Relaxed structures: LaYGeN2O2

In LaYGeN2O2, every Y atom was replaced by Sc, In, Er or Lu. Each began in the structure of LaYGeN2O2, and the atoms and the lattice relaxed within its symmetry.

LaYGeN2O2 (P3m1), relaxed in r2SCAN (VASP):
{"group": "P3m1", "cell": {"a": 3.864, "c": 9.195}, "sites": [["Ge", "1a", 0, 0, 0.6743], ["La", "1b", "1/3", "2/3", 0.0189], ["N", "1a", 0, 0, 0.4911], ["N", "1a", 0, 0, 0.8574], ["O", "1b", "1/3", "2/3", 0.2843], ["O", "1c", "2/3", "1/3", 0.0981], ["Y", "1c", "2/3", "1/3", 0.3441]]}

LaYGeN2O2 (P3m1), relaxed in PBEsol (VASP):
{"group": "P3m1", "cell": {"a": 3.833, "c": 9.119}, "sites": [["Ge", "1a", 0, 0, 0.6743], ["La", "1b", "1/3", "2/3", 0.0187], ["N", "1a", 0, 0, 0.4893], ["N", "1a", 0, 0, 0.8594], ["O", "1b", "1/3", "2/3", 0.2841], ["O", "1c", "2/3", "1/3", 0.0982], ["Y", "1c", "2/3", "1/3", 0.344]]}

LaYGeN2O2 (P3m1), relaxed in WC (GPAW):
{"group": "P3m1", "cell": {"a": 3.836, "c": 9.153}, "sites": [["Ge", "1a", 0, 0, 0.6739], ["La", "1b", "1/3", "2/3", 0.0191], ["N", "1a", 0, 0, 0.4869], ["N", "1a", 0, 0, 0.861], ["O", "1b", "1/3", "2/3", 0.2844], ["O", "1c", "2/3", "1/3", 0.0993], ["Y", "1c", "2/3", "1/3", 0.3435]]}

LaYGeN2O2 (P3m1), relaxed in MS-PBEl (VASP):
{"group": "P3m1", "cell": {"a": 3.883, "c": 9.227}, "sites": [["Ge", "1a", 0, 0, 0.6749], ["La", "1b", "1/3", "2/3", 0.0195], ["N", "1a", 0, 0, 0.4913], ["N", "1a", 0, 0, 0.8582], ["O", "1b", "1/3", "2/3", 0.2834], ["O", "1c", "2/3", "1/3", 0.0975], ["Y", "1c", "2/3", "1/3", 0.3434]]}

LaScGeN2O2 (P3m1), unstable to distortion according to a learned potential, relaxed in PBEsol (VASP):
{"group": "P3m1", "cell": {"a": 3.737, "c": 8.943}, "sites": [["Ge", "1a", 0, 0, 0.6679], ["La", "1b", "1/3", "2/3", 0.0206], ["N", "1a", 0, 0, 0.4793], ["N", "1a", 0, 0, 0.8572], ["O", "1b", "1/3", "2/3", 0.2918], ["O", "1c", "2/3", "1/3", 0.1108], ["Sc", "1c", "2/3", "1/3", 0.3405]]}

LaScGeN2O2 (P3m1), unstable to distortion according to a learned potential, relaxed in WC (GPAW):
{"group": "P3m1", "cell": {"a": 3.739, "c": 8.979}, "sites": [["Ge", "1a", 0, 0, 0.6674], ["La", "1b", "1/3", "2/3", 0.021], ["N", "1a", 0, 0, 0.4768], ["N", "1a", 0, 0, 0.8588], ["O", "1b", "1/3", "2/3", 0.2921], ["O", "1c", "2/3", "1/3", 0.1119], ["Sc", "1c", "2/3", "1/3", 0.3401]]}

LaScGeN2O2 (P3m1), unstable to distortion according to a learned potential, relaxed in MS-PBEl (VASP):
{"group": "P3m1", "cell": {"a": 3.79, "c": 9.05}, "sites": [["Ge", "1a", 0, 0, 0.6687], ["La", "1b", "1/3", "2/3", 0.0216], ["N", "1a", 0, 0, 0.4815], ["N", "1a", 0, 0, 0.856], ["O", "1b", "1/3", "2/3", 0.2906], ["O", "1c", "2/3", "1/3", 0.1086], ["Sc", "1c", "2/3", "1/3", 0.3411]]}

LaScGeN2O2 (P3m1), unstable to distortion according to a learned potential, relaxed in HSE06 (VASP):
{"group": "P3m1", "cell": {"a": 3.763, "c": 8.999}, "sites": [["Ge", "1a", 0, 0, 0.6684], ["La", "1b", "1/3", "2/3", 0.0215], ["N", "1a", 0, 0, 0.4829], ["N", "1a", 0, 0, 0.8547], ["O", "1b", "1/3", "2/3", 0.291], ["O", "1c", "2/3", "1/3", 0.11], ["Sc", "1c", "2/3", "1/3", 0.3395]]}

LaInGeN2O2 (P3m1), unstable to distortion according to a learned potential, relaxed in PBEsol (VASP):
{"group": "P3m1", "cell": {"a": 3.764, "c": 9.135}, "sites": [["Ge", "1a", 0, 0, 0.6701], ["In", "1c", "2/3", "1/3", 0.3504], ["La", "1b", "1/3", "2/3", 0.0179], ["N", "1a", 0, 0, 0.4837], ["N", "1a", 0, 0, 0.8547], ["O", "1b", "1/3", "2/3", 0.2913], ["O", "1c", "2/3", "1/3", 0.0999]]}

LaInGeN2O2 (P3m1), unstable to distortion according to a learned potential, relaxed in WC (GPAW):
{"group": "P3m1", "cell": {"a": 3.767, "c": 9.164}, "sites": [["Ge", "1a", 0, 0, 0.6697], ["In", "1c", "2/3", "1/3", 0.3497], ["La", "1b", "1/3", "2/3", 0.0183], ["N", "1a", 0, 0, 0.4812], ["N", "1a", 0, 0, 0.8565], ["O", "1b", "1/3", "2/3", 0.2913], ["O", "1c", "2/3", "1/3", 0.1014]]}

LaInGeN2O2 (P3m1), unstable to distortion according to a learned potential, relaxed in MS-PBEl (VASP):
{"group": "P3m1", "cell": {"a": 3.808, "c": 9.22}, "sites": [["Ge", "1a", 0, 0, 0.67], ["In", "1c", "2/3", "1/3", 0.3502], ["La", "1b", "1/3", "2/3", 0.0193], ["N", "1a", 0, 0, 0.4848], ["N", "1a", 0, 0, 0.8533], ["O", "1b", "1/3", "2/3", 0.2913], ["O", "1c", "2/3", "1/3", 0.0992]]}

LaInGeN2O2 (P3m1), unstable to distortion according to a learned potential, relaxed in HSE06 (VASP):
{"group": "P3m1", "cell": {"a": 3.778, "c": 9.173}, "sites": [["Ge", "1a", 0, 0, 0.67], ["In", "1c", "2/3", "1/3", 0.348], ["La", "1b", "1/3", "2/3", 0.019], ["N", "1a", 0, 0, 0.4866], ["N", "1a", 0, 0, 0.852], ["O", "1b", "1/3", "2/3", 0.2924], ["O", "1c", "2/3", "1/3", 0.1002]]}

LaLuGeN2O2 (P3m1), relaxed in WC (GPAW):
{"group": "P3m1", "cell": {"a": 3.804, "c": 9.11}, "sites": [["Ge", "1a", 0, 0, 0.6718], ["La", "1b", "1/3", "2/3", 0.0194], ["Lu", "1c", "2/3", "1/3", 0.3434], ["N", "1a", 0, 0, 0.4837], ["N", "1a", 0, 0, 0.86], ["O", "1b", "1/3", "2/3", 0.2871], ["O", "1c", "2/3", "1/3", 0.1026]]}

LaLuGeN2O2 (P3m1), relaxed in MS-PBEl (VASP):
{"group": "P3m1", "cell": {"a": 3.838, "c": 9.171}, "sites": [["Ge", "1a", 0, 0, 0.6717], ["La", "1b", "1/3", "2/3", 0.0206], ["Lu", "1c", "2/3", "1/3", 0.3446], ["N", "1a", 0, 0, 0.4867], ["N", "1a", 0, 0, 0.8563], ["O", "1b", "1/3", "2/3", 0.2867], ["O", "1c", "2/3", "1/3", 0.1016]]}

LaLuGeN2O2 (P3m1), relaxed in HSE06 (VASP):
{"group": "P3m1", "cell": {"a": 3.831, "c": 9.14}, "sites": [["Ge", "1a", 0, 0, 0.6728], ["La", "1b", "1/3", "2/3", 0.0201], ["Lu", "1c", "2/3", "1/3", 0.3432], ["N", "1a", 0, 0, 0.4899], ["N", "1a", 0, 0, 0.8557], ["O", "1b", "1/3", "2/3", 0.2861], ["O", "1c", "2/3", "1/3", 0.1004]]}

LaInGeN2O2 (P3m1), held on the lattice of LaYGeN2O2, relaxed in r2SCAN (VASP):
{"group": "P3m1", "cell": {"a": 3.864, "c": 9.194}, "sites": [["Ge", "1a", 0, 0, 0.6701], ["In", "1c", "2/3", "1/3", 0.3474], ["La", "1b", "1/3", "2/3", 0.0202], ["N", "1a", 0, 0, 0.4847], ["N", "1a", 0, 0, 0.8539], ["O", "1b", "1/3", "2/3", 0.2917], ["O", "1c", "2/3", "1/3", 0.1001]]}

LaInGeN2O2 (P3m1), held on the lattice of LaYGeN2O2, relaxed in PBEsol (VASP):
{"group": "P3m1", "cell": {"a": 3.833, "c": 9.119}, "sites": [["Ge", "1a", 0, 0, 0.6704], ["In", "1c", "2/3", "1/3", 0.3489], ["La", "1b", "1/3", "2/3", 0.0195], ["N", "1a", 0, 0, 0.4831], ["N", "1a", 0, 0, 0.8559], ["O", "1b", "1/3", "2/3", 0.2913], ["O", "1c", "2/3", "1/3", 0.099]]}

LaInGeN2O2 (P3m1), held on the lattice of LaYGeN2O2, relaxed in WC (GPAW):
{"group": "P3m1", "cell": {"a": 3.835, "c": 9.154}, "sites": [["Ge", "1a", 0, 0, 0.67], ["In", "1c", "2/3", "1/3", 0.3482], ["La", "1b", "1/3", "2/3", 0.0199], ["N", "1a", 0, 0, 0.4807], ["N", "1a", 0, 0, 0.8576], ["O", "1b", "1/3", "2/3", 0.2914], ["O", "1c", "2/3", "1/3", 0.1004]]}

LaInGeN2O2 (P3m1), held on the lattice of LaYGeN2O2, relaxed in MS-PBEl (VASP):
{"group": "P3m1", "cell": {"a": 3.883, "c": 9.227}, "sites": [["Ge", "1a", 0, 0, 0.6705], ["In", "1c", "2/3", "1/3", 0.3479], ["La", "1b", "1/3", "2/3", 0.0211], ["N", "1a", 0, 0, 0.4846], ["N", "1a", 0, 0, 0.8543], ["O", "1b", "1/3", "2/3", 0.2909], ["O", "1c", "2/3", "1/3", 0.0988]]}

LaInGeN2O2 (P3m1), held on the lattice of LaYGeN2O2, relaxed in HSE06 (VASP):
{"group": "P3m1", "cell": {"a": 3.858, "c": 9.179}, "sites": [["Ge", "1a", 0, 0, 0.6703], ["In", "1c", "2/3", "1/3", 0.3461], ["La", "1b", "1/3", "2/3", 0.0209], ["N", "1a", 0, 0, 0.4863], ["N", "1a", 0, 0, 0.853], ["O", "1b", "1/3", "2/3", 0.2919], ["O", "1c", "2/3", "1/3", 0.0996]]}
